Relaxed structures: LaPd4P2

In LaPd4P2, one P atom in 8 was replaced by C, As or Te. All runs used one cell of 28 atoms, in which the atoms and the lattice relaxed.

LaPd4P2 (P42/mnm), relaxed in r2SCAN:
{"group": "P4_2/mnm", "cell": {"a": 7.903, "c": 3.753}, "sites": [["La", "2a", 0, 0, 0], ["P", "4f", 0.2194, 0.7806, 0.5], ["Pd", "8i", 0.0907, 0.3363, 0.5]]}

LaPd4P2 (P42/mnm), relaxed in PBEsol:
{"group": "P4_2/mnm", "cell": {"a": 7.734, "c": 3.794}, "sites": [["La", "2a", 0, 0, 0], ["P", "4f", 0.2195, 0.7805, 0.5], ["Pd", "8i", 0.0889, 0.336, 0.5]]}

LaPd4P2 (P42/mnm), relaxed in HSEsol:
{"group": "P4_2/mnm", "cell": {"a": 7.882, "c": 3.636}, "sites": [["La", "2a", 0, 0, 0], ["P", "4f", 0.2201, 0.7799, 0.5], ["Pd", "8i", 0.088, 0.3329, 0.5]]}

LaPd4P2 (P42/mnm), relaxed in HSE06:
{"group": "P4_2/mnm", "cell": {"a": 7.963, "c": 3.66}, "sites": [["La", "2a", 0, 0, 0], ["P", "4f", 0.2199, 0.7801, 0.5], ["Pd", "8i", 0.0883, 0.3324, 0.5]]}

C substituting for P in LaPd4P2 (P42/mnm), 1 in 8, relaxed in r2SCAN:
{"group": "Amm2", "cell": {"a": 7.368, "b": 11.28, "c": 11.138}, "sites": [["C", "2a", 0, 0, 0.262], ["La", "2a", 0, 0, 0.9988], ["La", "2b", 0.5, 0, 0.0047], ["La", "4c", 0.2446, 0, 0.4932], ["P", "2a", 0, 0, 0.718], ["P", "2b", 0.5, 0, 0.2758], ["P", "2b", 0.5, 0, 0.7141], ["P", "8f", 0.2529, 0.2176, 0.0014], ["Pd", "4d", 0, 0.2066, 0.6227], ["Pd", "4d", 0, 0.2251, 0.3817], ["Pd", "4e", 0.5, 0.2071, 0.3752], ["Pd", "4e", 0.5, 0.2234, 0.6243], ["Pd", "8f", 0.2208, 0.118, 0.2211], ["Pd", "8f", 0.2556, 0.1219, 0.7855]]}

C substituting for P in LaPd4P2 (P42/mnm), 1 in 8, relaxed in PBEsol:
{"group": "Amm2", "cell": {"a": 7.324, "b": 11.116, "c": 11.013}, "sites": [["C", "2a", 0, 0, 0.2608], ["La", "2a", 0, 0, 0.9991], ["La", "2b", 0.5, 0, 0.004], ["La", "4c", 0.2442, 0, 0.4931], ["P", "2a", 0, 0, 0.7178], ["P", "2b", 0.5, 0, 0.2759], ["P", "2b", 0.5, 0, 0.7141], ["P", "8f", 0.2527, 0.2172, 0.0017], ["Pd", "4d", 0, 0.2064, 0.6233], ["Pd", "4d", 0, 0.2211, 0.3815], ["Pd", "4e", 0.5, 0.2064, 0.3751], ["Pd", "4e", 0.5, 0.2213, 0.6246], ["Pd", "8f", 0.2235, 0.1186, 0.2194], ["Pd", "8f", 0.2545, 0.1224, 0.7872]]}

C substituting for P in LaPd4P2 (P42/mnm), 1 in 8, relaxed in HSE06:
{"group": "Amm2", "cell": {"a": 7.148, "b": 11.401, "c": 11.28}, "sites": [["C", "2a", 0, 0, 0.2615], ["La", "2a", 0, 0, 0.9957], ["La", "2b", 0.5, 0, 0.0063], ["La", "4c", 0.2455, 0, 0.4937], ["P", "2a", 0, 0, 0.7196], ["P", "2b", 0.5, 0, 0.2749], ["P", "2b", 0.5, 0, 0.7129], ["P", "8f", 0.2523, 0.2175, 0.0021], ["Pd", "4d", 0, 0.2, 0.6212], ["Pd", "4d", 0, 0.2254, 0.3829], ["Pd", "4e", 0.5, 0.2028, 0.3771], ["Pd", "4e", 0.5, 0.2228, 0.624], ["Pd", "8f", 0.2134, 0.1172, 0.2172], ["Pd", "8f", 0.2578, 0.1206, 0.7886]]}

As substituting for P in LaPd4P2 (P42/mnm), 1 in 8, relaxed in r2SCAN:
{"group": "Amm2", "cell": {"a": 7.653, "b": 11.139, "c": 11.083}, "sites": [["As", "2a", 0, 0, 0.2823], ["La", "2a", 0, 0, 0.9989], ["La", "2b", 0.5, 0, 0.9988], ["La", "4c", 0.2512, 0, 0.5023], ["P", "2a", 0, 0, 0.7201], ["P", "2b", 0.5, 0, 0.282], ["P", "2b", 0.5, 0, 0.7199], ["P", "8f", 0.2499, 0.2211, 0.0006], ["Pd", "4d", 0, 0.2154, 0.6242], ["Pd", "4d", 0, 0.2196, 0.377], ["Pd", "4e", 0.5, 0.2099, 0.6232], ["Pd", "4e", 0.5, 0.2163, 0.3776], ["Pd", "8f", 0.2501, 0.1225, 0.7866], ["Pd", "8f", 0.2588, 0.1246, 0.2103]]}

As substituting for P in LaPd4P2 (P42/mnm), 1 in 8, relaxed in PBEsol:
{"group": "Amm2", "cell": {"a": 7.664, "b": 10.947, "c": 10.916}, "sites": [["As", "2a", 0, 0, 0.283], ["La", "2a", 0, 0, 0.9986], ["La", "2b", 0.5, 0, 0.999], ["La", "4c", 0.2512, 0, 0.5024], ["P", "2a", 0, 0, 0.7197], ["P", "2b", 0.5, 0, 0.2824], ["P", "2b", 0.5, 0, 0.7195], ["P", "8f", 0.25, 0.2205, 0.0003], ["Pd", "4d", 0, 0.214, 0.6246], ["Pd", "4d", 0, 0.2192, 0.3766], ["Pd", "4e", 0.5, 0.2098, 0.6235], ["Pd", "4e", 0.5, 0.2146, 0.377], ["Pd", "8f", 0.2505, 0.1232, 0.7871], ["Pd", "8f", 0.2576, 0.1251, 0.2101]]}

As substituting for P in LaPd4P2 (P42/mnm), 1 in 8, relaxed in HSE06:
{"group": "Amm2", "cell": {"a": 7.355, "b": 11.274, "c": 11.294}, "sites": [["As", "2a", 0, 0, 0.2813], ["La", "2a", 0, 0, 0.9991], ["La", "2b", 0.5, 0, 0.9985], ["La", "4c", 0.2511, 0, 0.5026], ["P", "2a", 0, 0, 0.7206], ["P", "2b", 0.5, 0, 0.2817], ["P", "2b", 0.5, 0, 0.7209], ["P", "8f", 0.2498, 0.2201, 0.0006], ["Pd", "4d", 0, 0.2111, 0.6226], ["Pd", "4d", 0, 0.2148, 0.378], ["Pd", "4e", 0.5, 0.2052, 0.6215], ["Pd", "4e", 0.5, 0.2124, 0.3792], ["Pd", "8f", 0.2502, 0.1218, 0.7892], ["Pd", "8f", 0.2603, 0.1241, 0.2077]]}

Te substituting for P in LaPd4P2 (P42/mnm), 1 in 8, relaxed in r2SCAN:
{"group": "Amm2", "cell": {"a": 7.838, "b": 11.097, "c": 11.071}, "sites": [["La", "2a", 0, 0, 0.9933], ["La", "2b", 0.5, 0, 0.9967], ["La", "4c", 0.2534, 0, 0.5073], ["P", "2a", 0, 0, 0.7194], ["P", "2b", 0.5, 0, 0.2845], ["P", "2b", 0.5, 0, 0.7226], ["P", "8f", 0.2509, 0.2228, 0.0011], ["Pd", "4d", 0, 0.2163, 0.6264], ["Pd", "4d", 0, 0.2275, 0.3798], ["Pd", "4e", 0.5, 0.2019, 0.6233], ["Pd", "4e", 0.5, 0.2182, 0.3788], ["Pd", "8f", 0.2505, 0.1225, 0.787], ["Pd", "8f", 0.2719, 0.1276, 0.2053], ["Te", "2a", 0, 0, 0.2788]]}

Te substituting for P in LaPd4P2 (P42/mnm), 1 in 8, relaxed in PBEsol:
{"group": "Amm2", "cell": {"a": 7.785, "b": 10.951, "c": 10.937}, "sites": [["La", "2a", 0, 0, 0.9937], ["La", "2b", 0.5, 0, 0.9975], ["La", "4c", 0.2535, 0, 0.5073], ["P", "2a", 0, 0, 0.7191], ["P", "2b", 0.5, 0, 0.2851], ["P", "2b", 0.5, 0, 0.7222], ["P", "8f", 0.251, 0.2219, 0.0004], ["Pd", "4d", 0, 0.2146, 0.6266], ["Pd", "4d", 0, 0.2269, 0.3793], ["Pd", "4e", 0.5, 0.2032, 0.6231], ["Pd", "4e", 0.5, 0.2156, 0.3779], ["Pd", "8f", 0.2513, 0.1229, 0.7876], ["Pd", "8f", 0.2692, 0.1276, 0.2054], ["Te", "2a", 0, 0, 0.2804]]}

Te substituting for P in LaPd4P2 (P42/mnm), 1 in 8, relaxed in HSEsol:
{"group": "Amm2", "cell": {"a": 7.396, "b": 11.168, "c": 11.247}, "sites": [["La", "2a", 0, 0, 0.9938], ["La", "2b", 0.5, 0, 0.9959], ["La", "4c", 0.2517, 0, 0.5085], ["P", "2a", 0, 0, 0.7216], ["P", "2b", 0.5, 0, 0.2864], ["P", "2b", 0.5, 0, 0.7237], ["P", "8f", 0.2504, 0.2209, 0.0013], ["Pd", "4d", 0, 0.213, 0.6238], ["Pd", "4d", 0, 0.2211, 0.3799], ["Pd", "4e", 0.5, 0.1966, 0.6205], ["Pd", "4e", 0.5, 0.2148, 0.381], ["Pd", "8f", 0.2511, 0.1218, 0.7889], ["Pd", "8f", 0.2769, 0.1276, 0.2039], ["Te", "2a", 0, 0, 0.2748]]}

Te substituting for P in LaPd4P2 (P42/mnm), 1 in 8, relaxed in HSE06:
{"group": "Amm2", "cell": {"a": 7.443, "b": 11.263, "c": 11.398}, "sites": [["La", "2a", 0, 0, 0.9935], ["La", "2b", 0.5, 0, 0.995], ["La", "4c", 0.2512, 0, 0.5093], ["P", "2a", 0, 0, 0.7219], ["P", "2b", 0.5, 0, 0.2863], ["P", "2b", 0.5, 0, 0.7239], ["P", "8f", 0.2505, 0.2206, 0.0013], ["Pd", "4d", 0, 0.2129, 0.6236], ["Pd", "4d", 0, 0.2205, 0.3808], ["Pd", "4e", 0.5, 0.1952, 0.62], ["Pd", "4e", 0.5, 0.2142, 0.3817], ["Pd", "8f", 0.251, 0.1218, 0.7889], ["Pd", "8f", 0.2783, 0.1275, 0.2034], ["Te", "2a", 0, 0, 0.2744]]}
